Relaxed structures: Cs2PdTe2

Films of Cs2PdTe2 with (010) faces were cut to different thicknesses. Each has the bulk's composition, and bare surfaces. Indices refer to the conventional cell of the ordered crystal (Immm). The in-plane lattice was held at the bulk's, and all atoms relaxed.

Cs2PdTe2 (Immm), relaxed in HSE06:
{"group": "Immm", "cell": {"a": 4.098, "b": 8.419, "c": 11.326}, "sites": [["Cs", "4i", 0, 0, 0.305], ["Pd", "2b", 0, 0.5, 0.5], ["Te", "4g", 0, 0.2028, 0]]}

The (010) surface of Cs2PdTe2 (Immm), 8.2 Å film, relaxed in HSE06:
10
Lattice="11.3251 0 0 0 4.0978 0 0 0 20.4821" pbc="T T F"
Te 5.663 2.049 6.767
Cs 2.393 2.049 8.176
Cs 8.932 2.049 8.176
Pd 5.663 0 8.509
Te 5.663 2.049 10.211
Te 0 0 10.271
Pd 0 2.049 11.973
Cs 3.269 0 12.306
Cs 8.056 0 12.306
Te 0 0 13.715

The (010) surface of Cs2PdTe2 (Immm), 8.2 Å film, relaxed in PBEsol:
10
Lattice="11.1279 0 0 0 4.0674 0 0 0 20.4821" pbc="T T F"
Te 5.564 2.034 6.775
Cs 2.352 2.034 8.229
Cs 8.776 2.034 8.229
Pd 5.564 0 8.509
Te 5.564 2.034 10.196
Te 0 0 10.286
Pd 0 2.034 11.973
Cs 3.212 0 12.253
Cs 7.916 0 12.253
Te 0 0 13.707

The (010) surface of Cs2PdTe2 (Immm), 8.2 Å film, relaxed in r2SCAN:
10
Lattice="11.308 0 0 0 4.0952 0 0 0 20.4821" pbc="T T F"
Te 5.654 2.048 6.7
Cs 2.395 2.048 8.175
Cs 8.913 2.048 8.175
Pd 5.654 0 8.46
Te 5.654 2.048 10.186
Te 0 0 10.296
Pd 0 2.048 12.022
Cs 3.259 0 12.307
Cs 8.049 0 12.307
Te 0 0 13.782

The (010) surface of Cs2PdTe2 (Immm), 12.3 Å film, relaxed in HSE06:
15
Lattice="11.3251 0 0 0 4.0978 0 0 0 24.5757" pbc="T T F"
Te 5.663 2.049 6.489
Pd 5.663 0 8.221
Cs 2.451 2.049 8.16
Cs 8.874 2.049 8.16
Te 5.663 2.049 9.931
Te 0 0 10.561
Cs 3.491 0 12.288
Cs 7.834 0 12.288
Pd 0 2.049 12.288
Te 0 0 14.015
Te 5.663 2.049 14.645
Pd 5.663 0 16.355
Cs 2.451 2.049 16.416
Cs 8.874 2.049 16.416
Te 5.663 2.049 18.086

The (010) surface of Cs2PdTe2 (Immm), 12.3 Å film, relaxed in PBEsol:
15
Lattice="11.1279 0 0 0 4.0674 0 0 0 24.5757" pbc="T T F"
Te 5.564 2.034 6.597
Pd 5.564 0 8.32
Cs 2.398 2.034 8.268
Cs 8.73 2.034 8.268
Te 5.564 2.034 10.016
Te 0 0 10.576
Cs 3.41 0 12.288
Cs 7.717 0 12.288
Pd 0 2.034 12.288
Te 0 0 14
Te 5.564 2.034 14.559
Pd 5.564 0 16.256
Cs 2.398 2.034 16.308
Cs 8.73 2.034 16.308
Te 5.564 2.034 17.979

The (010) surface of Cs2PdTe2 (Immm), 12.3 Å film, relaxed in r2SCAN:
15
Lattice="11.308 0 0 0 4.0952 0 0 0 24.5757" pbc="T T F"
Te 5.654 2.048 6.45
Cs 2.441 2.048 8.148
Cs 8.867 2.048 8.148
Pd 5.654 0 8.198
Te 5.654 2.048 9.931
Te 0 0 10.542
Cs 3.467 0 12.288
Cs 7.841 0 12.288
Pd 0 2.048 12.288
Te 0 0 14.034
Te 5.654 2.048 14.645
Pd 5.654 0 16.377
Cs 2.441 2.048 16.428
Cs 8.867 2.048 16.428
Te 5.654 2.048 18.126

The (010) surface of Cs2PdTe2 (Immm), 16.4 Å film, relaxed in HSE06:
20
Lattice="11.3251 0 0 0 4.0978 0 0 0 28.6693" pbc="T T F"
Te 5.663 2.049 6.512
Cs 2.439 2.049 8.098
Cs 8.886 2.049 8.098
Pd 5.663 0 8.248
Te 5.663 2.049 9.958
Te 0 0 10.329
Pd 0 2.049 12.033
Cs 3.488 0 12.297
Cs 7.837 0 12.297
Te 0 0 13.752
Te 5.663 2.049 14.918
Cs 2.175 2.049 16.373
Cs 9.151 2.049 16.373
Pd 5.663 0 16.637
Te 5.663 2.049 18.34
Te 0 0 18.712
Pd 0 2.049 20.421
Cs 3.223 0 20.571
Cs 8.102 0 20.571
Te 0 0 22.157

The (010) surface of Cs2PdTe2 (Immm), 16.4 Å film, relaxed in PBEsol:
20
Lattice="11.1279 0 0 0 4.0674 0 0 0 28.6693" pbc="T T F"
Te 5.564 2.034 6.661
Cs 2.39 2.034 8.264
Cs 8.737 2.034 8.264
Pd 5.564 0 8.389
Te 5.564 2.034 10.083
Te 0 0 10.436
Pd 0 2.034 12.125
Cs 3.411 0 12.35
Cs 7.717 0 12.35
Te 0 0 13.831
Te 5.564 2.034 14.838
Cs 2.153 2.034 16.319
Cs 8.975 2.034 16.319
Pd 5.564 0 16.544
Te 5.564 2.034 18.233
Te 0 0 18.586
Pd 0 2.034 20.281
Cs 3.173 0 20.405
Cs 7.954 0 20.405
Te 0 0 22.008

The (010) surface of Cs2PdTe2 (Immm), 16.4 Å film, relaxed in r2SCAN:
20
Lattice="11.308 0 0 0 4.0952 0 0 0 28.6693" pbc="T T F"
Te 5.654 2.048 6.456
Cs 2.433 2.048 8.084
Cs 8.875 2.048 8.084
Pd 5.654 0 8.21
Te 5.654 2.048 9.942
Te 0 0 10.335
Pd 0 2.048 12.057
Cs 3.466 0 12.288
Cs 7.842 0 12.288
Te 0 0 13.794
Te 5.654 2.048 14.875
Cs 2.188 2.048 16.382
Cs 9.12 2.048 16.382
Pd 5.654 0 16.612
Te 5.654 2.048 18.334
Te 0 0 18.727
Pd 0 2.048 20.459
Cs 3.221 0 20.585
Cs 8.087 0 20.585
Te 0 0 22.213
